Crystal record: Hf4CO3 (Pmmm)

Hf4CO3 was modelled from Hf4CN3 (Pmmm; itself made from HfN by substitution) by replacing N by O.

VASP relaxed the cell in PBE, with PBE PAW potentials (C, O, Hf_pv), a 520 eV cutoff, Gaussian smearing of 0.1 eV. A copy was also relaxed with the machine-learned potential MACE-MPA-0.

Computing times, on virtual CPUs of a shared server
Method | k-points | One run
PBE (VASP) | 12×8×6 | 4.9 min on 1 CPU
MACE-MPA-0 | n/a | under 1 s on 1 CPU
One run is the wall time to compute the 8-atom cell from scratch, at fixed geometry with those k-points, plus any analysis of its bands, orbitals and charges, which differs between methods.

A machine-learned potential finds that this structure, once disturbed, distorts and gains at least 110 meV per atom. The density of states is a broadened average over interpolated bands, and can be 20% or more from the value at the Fermi level itself. The formation energy's elemental references include diamond-cubic C.

The crystal is orthorhombic (Pmmm). Its primitive cell in extended XYZ format, in Å:
8
Lattice="0 3.2096 0 0 0 4.5555 6.5968 0 0" pbc="T T T"
C 0 1.605 0
O 5 0 2.278
O 1.597 0 2.278
O 3.298 1.605 0
Hf 1.558 0 0
Hf 3.298 1.605 2.278
Hf 5.039 0 0
Hf 0 1.605 2.278

At 0 K, MACE-MPA-0 finds it unstable, with imaginary vibration at the zone centre (down to 104i cm⁻¹).

Method | Formation energy (eV/atom) | Volume per atom (Å³) | Density of states at E_F (states/eV per atom)
PBE | −1.908 | 12.06 | 0.42
MACE-MPA-0 | −2.070 | 12.00 | n/a

It has no band gap in PBE, and the states at the Fermi level are mainly Hf d.